Relaxed structures: Ba2YB2O6Cl

In Ba2YB2O6Cl, one Y atom in 4 was replaced by Sr, La or Lu. All runs used one cell of 48 atoms, in which the atoms and the lattice relaxed.

Sr substituting for Y in Ba2YB2O6Cl (P21/m), 1 in 4, spin-polarized, relaxed in r2SCAN:
48
Lattice="-6.4847 5.3352 -0.0044 -6.4847 -5.3352 -0.0044 5.3376 0 11.3744" pbc="T T T"
O -4.506 -2.808 0.733
O -4.506 0.14 0.733
B -5.205 -3.995 0.907
O -10.911 0.207 0.914
B -5.205 1.327 0.907
O -4.426 2.46 0.918
Y -8.835 1.33 1.015
Y -2.35 1.338 1.02
O -6.544 -4.023 1.134
O -6.544 1.356 1.134
Ba -6.128 -1.334 2.35
Ba -6.105 4.001 2.356
O -8.615 -2.514 2.73
O -2.194 -2.516 2.706
O -8.615 -0.154 2.73
O -2.194 -0.152 2.706
B -9.218 -1.334 3.131
B -2.781 -1.334 3.118
O -3.831 -1.334 4.004
O -3.792 4.001 4.009
Cl 0.507 1.308 4.728
Cl -5.978 1.359 4.724
Ba -2.688 -4.001 4.821
Ba -2.688 1.334 4.821
Ba -4.99 -1.334 6.454
Ba -4.95 4.001 6.481
Cl -8.141 -1.334 6.559
Cl -1.686 -1.334 6.639
O -3.785 -4.106 7.337
O -3.785 1.439 7.337
B 1.607 1.277 8.173
B -4.878 1.39 8.169
O -5.522 0.221 8.451
O 0.963 2.446 8.456
O 1.055 0.11 8.661
O -5.43 2.558 8.657
Ba -1.528 -4.069 9.027
Ba -1.528 1.401 9.027
O -1.04 -1.334 10.2
O -1.206 4.001 10.168
Sr -5.283 -1.334 10.367
Y 1.199 -1.334 10.411
B -2.496 4.001 10.533
B -2.349 -1.334 10.56
O -3.034 -2.52 10.703
O 3.258 -0.161 10.679
O -3.034 -0.148 10.703
O -3.226 2.828 10.675

Sr substituting for Y in Ba2YB2O6Cl (P21/m), 1 in 4, spin-polarized, relaxed in PBEsol:
48
Lattice="-6.4276 5.2949 0.0016 -6.4276 -5.2949 0.0016 5.28 0 11.2982" pbc="T T T"
O -4.464 -2.779 0.742
O -4.464 0.132 0.742
B -5.166 -3.968 0.922
O -10.82 0.186 0.925
B -5.166 1.32 0.922
O -4.393 2.461 0.923
Y -8.764 1.319 1.022
Y -2.336 1.328 1.02
O -6.503 -3.991 1.172
O -6.503 1.343 1.172
Ba -6.079 -1.324 2.354
Ba -6.051 3.971 2.385
O -2.171 -2.507 2.708
O -8.539 -0.143 2.736
O -2.171 -0.141 2.708
O -2.112 2.79 2.734
B -9.148 -1.324 3.133
B -2.767 -1.324 3.112
O -3.834 -1.324 3.982
O -3.791 3.971 3.996
Cl 0.507 1.293 4.719
Cl -5.921 1.354 4.721
Ba -2.657 -3.971 4.812
Ba -2.657 1.324 4.812
Ba -4.961 -1.324 6.411
Cl -8.07 -1.324 6.471
Ba -4.908 3.971 6.455
Cl -1.671 -1.324 6.552
O -3.731 -4.074 7.287
O -3.731 1.427 7.287
B 1.591 1.271 8.109
B -4.836 1.376 8.111
O -5.49 0.206 8.387
O 0.938 2.442 8.386
O 1.034 0.102 8.599
O -5.394 2.545 8.601
Ba -1.521 -4.03 8.956
Ba -1.521 1.383 8.956
O -1.199 3.971 10.033
O -1.033 -1.324 10.105
Sr -5.246 -1.324 10.296
Y 1.18 -1.324 10.336
B -2.478 3.971 10.446
B -2.337 -1.324 10.489
O -3.022 -2.514 10.639
O -3.022 -0.134 10.639
O 3.224 -0.147 10.607
O -3.204 2.795 10.608

La substituting for Y in Ba2YB2O6Cl (P21/m), 1 in 4, relaxed in r2SCAN:
48
Lattice="-6.478 5.3279 0.0015 -6.478 -5.3279 0.0015 5.3219 0 11.3393" pbc="T T T"
O -4.468 -2.812 0.746
O -4.468 0.148 0.746
B -5.197 -3.98 0.893
O -10.911 0.191 0.877
B -5.197 1.316 0.893
O -4.433 2.473 0.876
Y -8.812 1.348 1.021
Y -2.334 1.316 1.019
O -6.532 -4.001 1.117
O -6.532 1.338 1.117
Ba -6.122 -1.332 2.339
Ba -6.106 3.996 2.415
O -8.618 -2.513 2.706
O -2.169 -2.512 2.71
O -8.618 -0.151 2.706
O -2.169 -0.152 2.71
B -9.213 -1.332 3.119
B -2.765 -1.332 3.119
O -3.82 -1.332 3.995
O -3.782 3.996 4.008
Cl 0.491 1.31 4.698
Cl -5.987 1.354 4.699
Ba -2.707 -4.013 4.812
Ba -2.707 1.349 4.812
Ba -4.954 -1.332 6.442
Ba -4.913 3.996 6.524
Cl -8.115 -1.332 6.592
Cl -1.671 -1.332 6.641
O -3.815 -4.061 7.304
O -3.815 1.397 7.304
B 1.59 1.291 8.16
B -4.888 1.373 8.162
O -5.506 0.185 8.503
O 0.972 2.479 8.502
O 1.011 0.129 8.632
O -5.467 2.535 8.634
Ba -1.538 -3.992 8.974
Ba -1.538 1.328 8.974
O -1.065 -1.332 10.232
O -1.179 3.996 10.208
La -5.289 -1.332 10.341
Y 1.179 -1.332 10.354
B -2.377 -1.332 10.54
B -2.497 3.996 10.505
O 3.257 -0.158 10.614
O -3.221 2.822 10.615
O -3.099 -2.513 10.652
O -3.099 -0.151 10.652

La substituting for Y in Ba2YB2O6Cl (P21/m), 1 in 4, relaxed in PBEsol:
48
Lattice="-6.4245 5.2896 0.0113 -6.4245 -5.2896 0.0113 5.2608 0 11.2447" pbc="T T T"
O -4.427 -2.783 0.757
O -4.427 0.138 0.757
B -5.158 -3.954 0.906
O -10.821 0.173 0.892
B -5.158 1.309 0.906
O -4.396 2.471 0.881
Y -8.745 1.338 1.033
Y -2.32 1.307 1.022
O -6.492 -3.972 1.145
O -6.492 1.328 1.145
Ba -6.078 -1.322 2.336
Ba -6.059 3.967 2.424
O -8.544 -2.504 2.714
O -2.145 -2.503 2.71
O -8.544 -0.141 2.714
O -2.145 -0.141 2.71
B -9.146 -1.322 3.123
B -2.752 -1.322 3.112
O -3.823 -1.322 3.974
O -3.78 3.967 3.993
Cl -5.94 1.35 4.699
Cl 0.484 1.295 4.687
Ba -2.684 -3.985 4.792
Ba -2.684 1.34 4.792
Ba -4.934 -1.322 6.387
Cl -8.059 -1.322 6.516
Ba -4.885 3.967 6.476
Cl -1.672 -1.322 6.567
O -3.77 -4.035 7.251
O -3.77 1.39 7.251
B 1.568 1.283 8.086
B -4.856 1.362 8.097
O -5.481 -2.817 8.432
O -5.481 0.172 8.432
O 0.978 0.121 8.554
O -5.446 2.524 8.566
Ba -1.538 -3.961 8.897
Ba -1.538 1.316 8.897
O -1.062 -1.322 10.131
O -1.174 3.967 10.083
La -5.259 -1.322 10.263
Y 1.158 -1.322 10.269
B -2.489 3.967 10.41
B -2.374 -1.322 10.453
O 3.213 -0.145 10.519
O -3.211 2.79 10.53
O -3.094 -2.508 10.568
O -3.094 -0.137 10.568

Lu substituting for Y in Ba2YB2O6Cl (P21/m), 1 in 4, relaxed in r2SCAN:
48
Lattice="-6.4236 5.2992 0.0179 -6.4236 -5.2992 0.0179 5.2483 0 11.2094" pbc="T T T"
O -4.41 -2.817 0.747
O -10.842 0.148 0.732
O -4.41 0.168 0.747
O -4.418 2.501 0.714
B -5.157 -3.983 0.816
B -5.157 1.333 0.816
Y -8.758 1.319 0.99
Y -2.334 1.331 0.972
O -6.485 -3.977 1.061
O -6.485 1.327 1.061
Ba -6.071 -1.325 2.33
Ba -6.074 3.974 2.313
O -2.149 -2.504 2.669
O -8.578 -0.146 2.69
O -2.149 -0.145 2.669
O -2.154 2.795 2.672
B -9.167 -1.325 3.107
B -2.737 -1.325 3.087
O -3.779 -1.325 3.981
O -3.787 3.974 3.98
Cl 0.471 1.329 4.644
Cl -5.953 1.321 4.662
Ba -2.703 -3.969 4.778
Ba -2.703 1.319 4.778
Ba -4.891 -1.325 6.491
Ba -4.899 3.974 6.471
Cl -8.074 -1.325 6.615
Cl -1.638 -1.325 6.585
O -3.821 -3.951 7.278
O -3.821 1.302 7.278
B -4.858 1.31 8.177
B 1.566 1.34 8.159
O -5.445 -2.783 8.61
O -5.445 0.134 8.61
O 0.976 0.155 8.561
O -5.448 2.495 8.579
Ba -1.521 -3.974 8.921
Ba -1.521 1.325 8.921
O -1.123 -1.325 10.18
Y 1.161 -1.325 10.247
O -1.091 3.974 10.178
Lu -5.271 -1.325 10.265
B -2.458 -1.325 10.402
B -2.423 3.974 10.41
O -3.208 -2.486 10.481
O -3.208 -0.164 10.481
O 3.251 -0.161 10.475
O -3.172 2.811 10.492

Lu substituting for Y in Ba2YB2O6Cl (P21/m), 1 in 4, relaxed in PBEsol:
48
Lattice="-6.3759 5.2658 0.0271 -6.3759 -5.2658 0.0271 5.193 0 11.1055" pbc="T T T"
O -4.381 2.495 0.728
B -5.121 -3.956 0.829
O -4.374 -2.787 0.757
O -10.757 0.138 0.755
O -4.374 0.154 0.757
B -5.121 1.324 0.829
Y -8.697 1.311 1.001
Y -2.321 1.322 0.974
O -6.451 -3.952 1.08
O -6.451 1.319 1.08
Ba -6.03 -1.316 2.327
Ba -6.034 3.949 2.309
O -2.126 -2.497 2.665
O -8.505 -0.136 2.695
O -2.126 -0.136 2.665
O -2.129 2.769 2.668
B -9.105 -1.316 3.106
B -2.724 -1.316 3.077
O -3.781 -1.316 3.959
O -3.789 3.949 3.957
Cl 0.465 1.321 4.626
Cl -5.911 1.312 4.653
Ba -2.681 -3.944 4.754
Ba -2.681 1.311 4.754
Ba -4.872 -1.316 6.429
Ba -4.882 3.949 6.408
Cl -8.029 -1.316 6.548
Cl -1.641 -1.316 6.506
O -3.779 -3.926 7.214
O -3.779 1.293 7.214
B -4.832 1.303 8.1
B 1.544 1.33 8.073
O -5.43 -2.759 8.527
O -5.43 0.126 8.527
O 0.945 0.144 8.469
O -5.431 2.489 8.496
Ba -1.522 -3.95 8.839
Ba -1.522 1.317 8.839
O -1.117 -1.316 10.074
O -1.088 3.949 10.076
Lu -5.243 -1.316 10.179
Y 1.14 -1.316 10.151
B -2.452 -1.316 10.305
B -2.421 3.949 10.314
O -3.203 -2.481 10.386
O -3.203 -0.151 10.386
O 3.206 -0.149 10.37
O -3.17 2.782 10.397
